CoAg2Al3 (P3m1)

The starting structure is that of Al (P6_3/mmc), with 1/3 of the Al replaced by Ag and 1/6 of the Al replaced by Co in one ordered arrangement.

The geometry is from PBE (VASP, 450 eV cutoff) under symmetry constraints. Values from the machine-learned potential MACE-MPA-0 follow a separate relaxation.

Computing times, on virtual CPUs of a shared server
Method | k-points | One run
PBE (VASP) | 16×16×3 | 3.9 min on 1 CPU
MACE-MPA-0 | n/a | under 1 s on 1 CPU
One run is the wall time to compute the 6-atom cell from scratch, at fixed geometry with those k-points, plus any analysis of its bands, orbitals and charges, which differs between methods.

The density of states is a broadened average over interpolated bands, and can be 20% or more from the value at the Fermi level itself. Bulk CoAg2Al3 was computed with parallel spins. At its relaxed geometry under PBE, the lower of two antiparallel starts ends within 15 meV per magnetic atom, so the true order is left open. The k-mesh alone can make changes of about 3% in the density of states, so its trend here is hardly resolved.

The crystal is trigonal, P3m1 (No. 156), with a = 2.886 Å, c = 12.832 Å. Its sites are Al 1a (0, 0, 0.9445), 1b (1/3, 2/3, 0.4019), 1a (0, 0, 0.2219); Co 1b (1/3, 2/3, 0.0841); Ag 1b (1/3, 2/3, 0.7701), 1a (0, 0, 0.5775).

Property | PBE | MACE-MPA-0
Formation energy (eV/atom) | −0.124 | −0.133
Spin moment per atom (μB) | 0.09 | n/a
Volume per atom (Å³) | 15.43 | 15.23
Bulk modulus (GPa) | n/a | 102
Density of states at E_F (states/eV per atom) | 0.53 | n/a

It has no band gap in PBE, and the states at the Fermi level are mainly Co d.

At 0 K, MACE-MPA-0 finds no imaginary vibration in a supercell of 24 atoms.